Crystal record: ScTiN (P3m1)

ScTiN was derived from ScZrN (P3m1) by replacing Zr by Ti.

The geometry is from PBEsol (our DFT code, 420 eV cutoff) under symmetry constraints. Values from the hybrid HSE06 (our DFT code) follow a separate relaxation.

Computing times, on virtual CPUs of a shared AMD EPYC server
Method | k-points | One run
PBEsol (our DFT code) | 15×15×8 | 26 s on 1 CPU
r2SCAN (our DFT code) | 15×15×8 | 43 s on 1 CPU
r2SCAN-L (VASP) | 15×15×8 | not given
HSE06 (our DFT code) | 12×12×7 | 34 s on 4 CPUs
RPA@r2SCAN (VASP) | n/a | not given
PBEsol+DMFT (w2dynamics) | 24×24×12 | not given
One run is the wall time to compute the 3-atom cell from scratch, at fixed geometry with those k-points, plus any analysis of its bands, orbitals and charges, which differs between methods. The RPA's time for a cell covers about twenty starts of its program, on the primitive cell and several k-meshes, which count as one run. DMFT's k-points and times are for primitive cells, which can have fewer atoms, and one run covers its bands and all the iterations of its loop.

PBEsol: This metal's shear constants change too much with the k-mesh or smearing to give. The plasma energy is the unscreened one, from the bands' slopes on the Fermi surface, which was sampled on a fine grid of its own, and not on the k-mesh. It is not the plasmon's energy, which is shifted by transitions between bands. Among metals that have been measured, Drude fits to optical data mostly come within 10% of such values for simple and noble metals. They are up to about 40% lower for transition metals and their compounds, and lower still for strongly correlated ones. The mean over directions is a root mean square. The product ρλ of resistivity and mean free path follows from the Fermi surface alone, which was sampled on a fine grid of its own, and not on the k-mesh. It assumes one mean free path λ for all electrons, and gives neither ρ nor λ by itself. The smaller it is, the less resistivity a thin film's or wire's surfaces add. As a guide to real films it is rough: among metals that have been measured, fits to resistivity against thickness match it for some, and are larger for most, at times tenfold. The mean over directions is a harmonic one, and can be far from the value in any one direction: here the values in the basal plane and along c differ by a factor of up to 1.5. HSE06 tends to make a metal's bands too wide and its moments too large, so a GGA is often nearer to measurement.

Method | Formation energy (eV/atom) | Volume per atom (Å³) | Drude plasma energy (mean over directions), in eV | Resistivity times mean free path, ρλ (mean over directions), in 10⁻¹⁶ Ω m²
PBEsol | −1.340 | 13.78 | 2.97 | 16.9
HSE06 | −1.300 | 13.95 | n/a | n/a

It has no band gap in PBEsol, and the states at the Fermi level are mainly Ti d and Sc d. It has none in HSE06 either. Dynamical mean-field theory (PBEsol+DMFT in w2dynamics; U = 4.6 eV and J = 0.57 eV on Ti d; a static U of 6 eV on N p) describes the paramagnet at 600 K. Such results depend on U and J, and some true Mott insulators stay metals. The paramagnet is a Fermi liquid. It has a mass enhancement of 1.1 and no large unscreened d moment.

At 0 K, PBEsol finds an imaginary vibration in a supercell of 150 atoms, which may only come from too few k-points. The RPA's numerical error is about 5 meV per atom in a crystal with a clear gap and 15 in one without, or at times three times that, so it doesn't resolve smaller differences. In RPA@r2SCAN (VASP), at the PBEsol geometry and so with some strain energy, this crystal's formation energy from the elements is −1.227 eV/atom.

The crystal is trigonal (P3m1). Its primitive cell in extended XYZ format, in Å:
3
Lattice="3.076 0 0 -1.538 2.6639 0 0 0 5.0449" pbc="T T T"
N 1.538 0.888 1.222
Sc 0 0 4.995
Ti 0 1.776 2.292